Relaxed structures: CaLaAu4

In CaLaAu4, every Au atom was replaced by Cu, Zn, Ag or Pt. Each began in the structure of CaLaAu4, and the atoms and the lattice relaxed within its symmetry.

CaLaAu4 (Imm2), relaxed in PBEsol (our DFT code):
{"group": "Imm2", "cell": {"a": 4.632, "b": 7.072, "c": 8.201}, "sites": [["Au", "4d", 0, 0.2065, 0.6218], ["Au", "4d", 0, 0.2922, 0.2978], ["Ca", "2a", 0, 0, 0.0026], ["La", "2b", 0, 0.5, 0.916]]}

CaLaAu4 (Imm2), relaxed in r2SCAN+SOC (our DFT code):
{"group": "Imm2", "cell": {"a": 4.646, "b": 7.201, "c": 8.245}, "sites": [["Au", "4d", 0, 0.208, 0.622], ["Au", "4d", 0, 0.2906, 0.2978], ["Ca", "2a", 0, 0, 0.0001], ["La", "2b", 0, 0.5, 0.918]]}

CaLaAu4 (Imm2), relaxed in rMS-RPBEl (VASP):
{"group": "Imm2", "cell": {"a": 4.677, "b": 7.268, "c": 8.199}, "sites": [["Au", "4d", 0, 0.2035, 0.6229], ["Au", "4d", 0, 0.2892, 0.2971], ["Ca", "2a", 0, 0, 0.9992], ["La", "2b", 0, 0.5, 0.9184]]}

CaLaAu4 (Imm2), relaxed in HISS (our DFT code):
{"group": "Imm2", "cell": {"a": 4.839, "b": 7.288, "c": 8.028}, "sites": [["Au", "4d", 0, 0.2054, 0.6278], ["Au", "4d", 0, 0.2874, 0.2922], ["Ca", "2a", 0, 0, 0.9952], ["La", "2b", 0, 0.5, 0.9226]]}

CaLaAu4 (Imm2), relaxed in HSE06 (our DFT code):
{"group": "Imm2", "cell": {"a": 4.831, "b": 7.263, "c": 8.045}, "sites": [["Au", "4d", 0, 0.2061, 0.6274], ["Au", "4d", 0, 0.2867, 0.2925], ["Ca", "2a", 0, 0, 0.9953], ["La", "2b", 0, 0.5, 0.9227]]}

CaLaCu4 (Imm2), relaxed in PBEsol (our DFT code):
{"group": "Imm2", "cell": {"a": 4.33, "b": 7.006, "c": 7.291}, "sites": [["Ca", "2a", 0, 0, 0.005], ["Cu", "4d", 0, 0.1878, 0.6244], ["Cu", "4d", 0, 0.311, 0.2966], ["La", "2b", 0, 0.5, 0.9107]]}

CaLaCu4 (Imm2), relaxed in HISS (our DFT code):
{"group": "Imm2", "cell": {"a": 4.411, "b": 7.321, "c": 7.499}, "sites": [["Ca", "2a", 0, 0, 0.9998], ["Cu", "4d", 0, 0.1919, 0.6254], ["Cu", "4d", 0, 0.3049, 0.2952], ["La", "2b", 0, 0.5, 0.9169]]}

CaLaCu4 (Imm2), relaxed in HSE06 (our DFT code):
{"group": "Imm2", "cell": {"a": 4.4, "b": 7.291, "c": 7.489}, "sites": [["Ca", "2a", 0, 0, 0.0003], ["Cu", "4d", 0, 0.1921, 0.6251], ["Cu", "4d", 0, 0.3047, 0.2952], ["La", "2b", 0, 0.5, 0.9169]]}

CaLaZn4 (Imm2), relaxed in PBEsol (our DFT code):
{"group": "Imm2", "cell": {"a": 4.557, "b": 7.326, "c": 7.461}, "sites": [["Ca", "2a", 0, 0, 0.0012], ["La", "2b", 0, 0.5, 0.9113], ["Zn", "4d", 0, 0.187, 0.6259], ["Zn", "4d", 0, 0.3067, 0.2968]]}

CaLaZn4 (Imm2), relaxed in HISS (our DFT code):
{"group": "Imm2", "cell": {"a": 4.655, "b": 7.542, "c": 7.669}, "sites": [["Ca", "2a", 0, 0, 0.9947], ["La", "2b", 0, 0.5, 0.9176], ["Zn", "4d", 0, 0.1903, 0.6268], ["Zn", "4d", 0, 0.2963, 0.2959]]}

CaLaZn4 (Imm2), relaxed in HSE06 (our DFT code):
{"group": "Imm2", "cell": {"a": 4.664, "b": 7.537, "c": 7.672}, "sites": [["Ca", "2a", 0, 0, 0.9958], ["La", "2b", 0, 0.5, 0.9171], ["Zn", "4d", 0, 0.1903, 0.6265], ["Zn", "4d", 0, 0.2975, 0.2959]]}

CaLaAg4 (Imm2), relaxed in PBEsol (our DFT code):
{"group": "Imm2", "cell": {"a": 4.711, "b": 7.249, "c": 8.04}, "sites": [["Ag", "4d", 0, 0.1978, 0.6239], ["Ag", "4d", 0, 0.3007, 0.2963], ["Ca", "2a", 0, 0, 0.0037], ["La", "2b", 0, 0.5, 0.9138]]}

CaLaAg4 (Imm2), relaxed in HISS (our DFT code):
{"group": "Imm2", "cell": {"a": 4.86, "b": 7.486, "c": 8.138}, "sites": [["Ag", "4d", 0, 0.1967, 0.6252], ["Ag", "4d", 0, 0.3002, 0.2949], ["Ca", "2a", 0, 0, 0.0023], ["La", "2b", 0, 0.5, 0.9153]]}

CaLaAg4 (Imm2), relaxed in HSE06 (our DFT code):
{"group": "Imm2", "cell": {"a": 4.842, "b": 7.453, "c": 8.137}, "sites": [["Ag", "4d", 0, 0.1977, 0.625], ["Ag", "4d", 0, 0.2994, 0.2949], ["Ca", "2a", 0, 0, 0.0022], ["La", "2b", 0, 0.5, 0.9157]]}

CaLaPt4 (Immm), relaxed in PBEsol (our DFT code):
{"group": "Immm", "cell": {"a": 4.337, "b": 7.602, "c": 7.881}, "sites": [["Ca", "2a", 0, 0, 0], ["La", "2c", 0, 0, 0.5], ["Pt", "8l", 0, 0.3345, 0.2538]]}

CaLaPt4 (Immm), relaxed in r2SCAN+SOC (our DFT code):
{"group": "Immm", "cell": {"a": 4.361, "b": 7.61, "c": 8.047}, "sites": [["Ca", "2a", 0, 0, 0], ["La", "2c", 0, 0, 0.5], ["Pt", "8l", 0, 0.3341, 0.2533]]}

CaLaPt4 (Immm), relaxed in rMS-RPBEl (VASP):
{"group": "Immm", "cell": {"a": 4.338, "b": 7.557, "c": 8.213}, "sites": [["Ca", "2a", 0, 0, 0], ["La", "2c", 0, 0, 0.5], ["Pt", "8l", 0, 0.334, 0.2515]]}

CaLaPt4 (Immm), relaxed in HISS (our DFT code):
{"group": "Immm", "cell": {"a": 4.353, "b": 7.586, "c": 8.108}, "sites": [["Ca", "2a", 0, 0, 0], ["La", "2c", 0, 0, 0.5], ["Pt", "8l", 0, 0.334, 0.2523]]}

CaLaPt4 (Immm), relaxed in HSE06 (our DFT code):
{"group": "Immm", "cell": {"a": 4.364, "b": 7.601, "c": 8.076}, "sites": [["Ca", "2a", 0, 0, 0], ["La", "2c", 0, 0, 0.5], ["Pt", "8l", 0, 0.334, 0.2526]]}

CaLaCu4 (Imm2), held on the lattice of CaLaAu4, relaxed in r2SCAN (our DFT code):
{"group": "Imm2", "cell": {"a": 4.664, "b": 7.199, "c": 8.288}, "sites": [["Ca", "2a", 0, 0, 0.0034], ["Cu", "4d", 0, 0.1786, 0.6435], ["Cu", "4d", 0, 0.3161, 0.2744], ["La", "2b", 0, 0.5, 0.9186]]}

CaLaCu4 (Imm2), held on the lattice of CaLaAu4, relaxed in PBEsol (our DFT code):
{"group": "Imm2", "cell": {"a": 4.632, "b": 7.071, "c": 8.201}, "sites": [["Ca", "2a", 0, 0, 0.0038], ["Cu", "4d", 0, 0.1823, 0.6352], ["Cu", "4d", 0, 0.3126, 0.2825], ["La", "2b", 0, 0.5, 0.9185]]}

CaLaCu4 (Imm2), held on the lattice of CaLaAu4, relaxed in HISS (our DFT code):
{"group": "Imm2", "cell": {"a": 4.841, "b": 7.289, "c": 8.028}, "sites": [["Ca", "2a", 0, 0, 0.9991], ["Cu", "4d", 0, 0.1873, 0.6286], ["Cu", "4d", 0, 0.3041, 0.2902], ["La", "2b", 0, 0.5, 0.921]]}

CaLaCu4 (Imm2), held on the lattice of CaLaAu4, relaxed in HSE06 (our DFT code):
{"group": "Imm2", "cell": {"a": 4.832, "b": 7.263, "c": 8.044}, "sites": [["Ca", "2a", 0, 0, 0.9997], ["Cu", "4d", 0, 0.1874, 0.6285], ["Cu", "4d", 0, 0.3045, 0.29], ["La", "2b", 0, 0.5, 0.9211]]}
